Relaxed structures: Si3C2Ge

One point defect at a time was put into Si3C2Ge: C vacancy (site 1 of 3); Si vacancy (site 2 of 4). The perfect cell has 24 atoms. Its lattice was held, and the atoms relaxed.

A neutral C vacancy (site 1 of 3) in Si3C2Ge (Pmm2), 24-atom cell, relaxed in PBEsol (GPAW):
23
Lattice="-3.088 0 -4.804 3.088 0 -4.804 0 -10.5772 0" pbc="T T T"
C -1.41 -5.32 -7.292
Ge 1.465 -8.628 -7.242
Ge 1.226 -1.936 -7.03
Si 0.154 -5.384 -6.105
Si -0.101 -8.677 -5.478
Si -0.36 -1.728 -5.18
C -2.971 -3.813 -4.946
C 0.035 -6.864 -4.838
C -0.143 -10.42 -4.725
Si 1.564 -4.053 -3.976
Si 1.5 -0.022 -3.867
Si -1.509 -6.686 -3.758
Si 1.62 -6.725 -3.783
Si -1.509 -3.752 -3.71
Si -1.691 -0.012 -3.653
Ge 1.534 -2.047 -2.742
Ge 1.57 -8.705 -2.545
C -1.426 -5.28 -2.507
Si 0.123 -5.297 -1.378
Si 0.178 -1.892 -0.793
Si 0.039 -8.673 -0.749
C -0.027 -10.514 -0.074
C 0.063 -6.79 -0.104

A neutral Si vacancy (site 2 of 4) in Si3C2Ge (Pmm2), 24-atom cell, relaxed in PBEsol (GPAW):
23
Lattice="-3.088 0 -4.804 3.088 0 -4.804 0 -10.5772 0" pbc="T T T"
Ge -1.431 -8.712 -7.329
Ge 1.431 -8.712 -7.329
Ge -1.244 -1.934 -7.188
Ge 1.244 -1.934 -7.188
Si 0 -5.29 -6.103
Si 0 -8.587 -5.447
C 0 -6.793 -4.815
C 0 -3.987 -4.783
C 0 -10.216 -4.646
Si -1.535 -3.849 -3.782
Si 1.535 -3.849 -3.782
Si -1.563 -0.084 -3.827
Si 1.563 -0.084 -3.827
Si -1.557 -6.695 -3.738
Si 1.557 -6.695 -3.738
C -1.566 -5.296 -2.458
C 1.566 -5.296 -2.458
Si 0 -5.278 -1.353
Si 0 -1.898 -0.878
Si 0 -8.705 -0.826
C 0 -10.567 -0.102
C 0 -6.805 -0.086
C 0 -3.767 -0.095
